Relaxed structures: InGaSe3

Sheets with different numbers of (001) layers were taken from layered InGaSe3, stacked as in the bulk. Indices refer to the conventional cell of the ordered crystal (P21/m). Each sheet stands free in vacuum, and its atoms and in-plane lattice relaxed.

A sheet of InGaSe3 (P21/m), 1 layer, unstable to distortion according to a learned potential, relaxed in rVV10:
5
Lattice="3.9447 0 0 0 6.9132 0 0 0 16.3712" pbc="T T F"
Se 0.986 1.322 6.504
Ga 2.958 2.198 7.791
Se 2.958 4.523 8.494
In 0.986 6.383 8.591
Se 2.958 0.873 9.897

A sheet of InGaSe3 (P21/m), 2 layers, relaxed in rVV10:
10
Lattice="3.9516 0 0 0 6.6116 0 0 0 21.4664" pbc="T T F"
Se 0.988 0.665 6.778
Se 2.964 4 7.607
Ga 2.964 1.618 7.956
In 0.988 5.407 8.873
Se 2.964 0.342 10.15
Se 0.988 3.525 11.316
In 2.964 5.072 12.593
Ga 0.988 2.249 13.511
Se 0.988 6.478 13.859
Se 2.964 3.202 14.688

A sheet of InGaSe3 (P21/m), 2 layers, relaxed in r2SCAN+D3(BJ):
10
Lattice="3.871 0 0 0 6.5109 0 0 0 21.4664" pbc="T T F"
Se 0.968 0.537 6.831
Se 2.903 3.815 7.661
Ga 2.903 1.478 7.968
In 0.968 5.199 8.888
Se 2.903 0.232 10.108
Se 0.968 3.576 11.359
In 2.903 5.12 12.578
Ga 0.968 2.329 13.498
Se 0.968 6.503 13.805
Se 2.903 3.271 14.636

A sheet of InGaSe3 (P21/m), 3 layers, relaxed in rVV10:
15
Lattice="3.954 0 0 0 6.6615 0 0 0 26.6045" pbc="T T F"
Se 0.989 0.807 6.724
Se 2.966 4.146 7.543
Ga 2.966 1.759 7.908
In 0.989 5.573 8.792
Se 2.966 0.451 10.085
Se 0.989 3.677 11.222
In 2.966 5.202 12.526
Ga 0.989 2.346 13.382
Se 0.989 6.63 13.778
Se 2.966 3.282 14.572
Se 0.989 4.934 17.116
Se 2.966 1.527 18.074
Ga 2.966 5.793 18.393
In 0.989 3.082 19.147
Se 2.966 4.496 20.514

A sheet of InGaSe3 (P21/m), 3 layers, relaxed in r2SCAN+D3(BJ):
15
Lattice="3.8705 0 0 0 6.5402 0 0 0 26.6045" pbc="T T F"
Se 0.968 0.597 6.712
Se 2.903 3.88 7.537
Ga 2.903 1.54 7.851
In 0.968 5.275 8.756
Se 2.903 0.277 9.982
Se 0.968 3.655 11.225
In 2.903 5.189 12.456
Ga 0.968 2.378 13.345
Se 0.968 0.043 13.676
Se 2.903 3.311 14.486
Se 0.968 4.956 17.231
Se 2.903 1.605 18.233
Ga 2.903 5.79 18.48
In 0.968 3.15 19.236
Se 2.903 4.537 20.567

A sheet of InGaSe3 (P21/m), 4 layers, relaxed in rVV10:
20
Lattice="3.961 0 0 0 6.6342 0 0 0 31.6998" pbc="T T F"
Se 0.99 0.712 6.762
Se 2.971 4.044 7.572
Ga 2.971 1.662 7.944
In 0.99 5.457 8.831
Se 2.971 0.361 10.126
Se 0.99 3.534 11.227
In 2.971 5.055 12.537
Ga 0.99 2.199 13.385
Se 0.99 6.463 13.807
Se 2.971 3.135 14.569
Se 0.99 4.625 17.13
Se 2.971 1.297 17.893
Ga 2.971 5.561 18.314
In 0.99 2.705 19.163
Se 2.971 4.226 20.473
Se 0.99 0.765 21.573
In 2.971 2.303 22.869
Ga 0.99 6.099 23.755
Se 0.99 3.716 24.128
Se 2.971 0.414 24.938

A sheet of InGaSe3 (P21/m), 4 layers, relaxed in r2SCAN+D3(BJ):
20
Lattice="3.8731 0 0 0 6.5149 0 0 0 31.6998" pbc="T T F"
Se 0.968 0.399 6.692
Se 2.905 3.674 7.511
Ga 2.905 1.339 7.831
In 0.968 5.058 8.738
Se 2.905 0.082 9.966
Se 0.968 3.415 11.189
In 2.905 4.944 12.425
Ga 0.968 2.139 13.313
Se 0.968 6.324 13.66
Se 2.905 3.071 14.45
Se 0.968 4.549 17.25
Se 2.905 1.297 18.04
Ga 2.905 5.482 18.387
In 0.968 2.677 19.274
Se 2.905 4.206 20.511
Se 0.968 1.024 21.733
In 2.905 2.562 22.962
Ga 0.968 6.282 23.869
Se 0.968 3.946 24.189
Se 2.905 0.707 25.008
